Relaxed structures: PuSi2

One point defect at a time was put into PuSi2: Si vacancy; Pu vacancy; B interstitial. The perfect cell has 36 atoms. In each cell the atoms and the lattice relaxed.

PuSi2 (P6/mmm), spin-polarized, not the ground state, relaxed in PBEsol:
{"group": "P6/mmm", "cell": {"a": 4.049, "c": 3.755}, "sites": [["Pu", "1a", 0, 0, 0], ["Si", "2d", "1/3", "2/3", 0.5]]}

PuSi2 (P6/mmm), spin-polarized, not the ground state, relaxed in LDA:
{"group": "P6/mmm", "cell": {"a": 4.016, "c": 3.717}, "sites": [["Pu", "1a", 0, 0, 0], ["Si", "2d", "1/3", "2/3", 0.5]]}

A neutral Si vacancy in PuSi2 (P6/mmm), 36-atom cell, spin-polarized, not the ground state, relaxed in PBEsol:
{"group": "R32", "cell": {"a": 13.749, "c": 11.659}, "sites": [["Pu", "9d", 0, 0.1693, 0], ["Pu", "9d", 0, 0.6626, 0], ["Pu", "18f", 0.002, 0.1696, 0.326], ["Si", "6c", 0, 0, 0.1648], ["Si", "9e", 0, 0.3289, 0.5], ["Si", "9e", 0, 0.5, 0.5], ["Si", "9e", 0, 0.8752, 0.5], ["Si", "18f", 0.0039, 0.8328, 0.1618], ["Si", "18f", 0.0148, 0.5129, 0.17]]}

A neutral Si vacancy in PuSi2 (P6/mmm), 36-atom cell, spin-polarized, not the ground state, relaxed in LDA:
{"group": "R32", "cell": {"a": 13.664, "c": 11.5}, "sites": [["Pu", "9d", 0, 0.1691, 0], ["Pu", "9d", 0, 0.6628, 0], ["Pu", "18f", 0.0019, 0.1695, 0.3261], ["Si", "6c", 0, 0, 0.1653], ["Si", "9e", 0, 0.3292, 0.5], ["Si", "9e", 0, 0.5, 0.5], ["Si", "9e", 0, 0.8733, 0.5], ["Si", "18f", 0.0037, 0.8328, 0.1621], ["Si", "18f", 0.0141, 0.5123, 0.1699]]}

A neutral Pu vacancy in PuSi2 (P6/mmm), 36-atom cell, spin-polarized, not the ground state, relaxed in PBEsol:
{"group": "R-3m", "cell": {"a": 14.028, "c": 11.119}, "sites": [["Pu", "6c", 0, 0, 0.327], ["Pu", "9e", 0, 0.5, 0], ["Pu", "18h", 0.0046, 0.5023, 0.3346], ["Si", "18g", 0, 0.1657, 0.5], ["Si", "18g", 0, 0.3332, 0.5], ["Si", "36i", 0.0004, 0.1663, 0.1563]]}

A neutral Pu vacancy in PuSi2 (P6/mmm), 36-atom cell, spin-polarized, not the ground state, relaxed in LDA:
{"group": "R-3m", "cell": {"a": 13.933, "c": 10.977}, "sites": [["Pu", "6c", 0, 0, 0.3269], ["Pu", "9e", 0, 0.5, 0], ["Pu", "18h", 0.0048, 0.5024, 0.3348], ["Si", "18g", 0, 0.1656, 0.5], ["Si", "18g", 0, 0.3331, 0.5], ["Si", "36i", 0.0004, 0.1663, 0.1562]]}
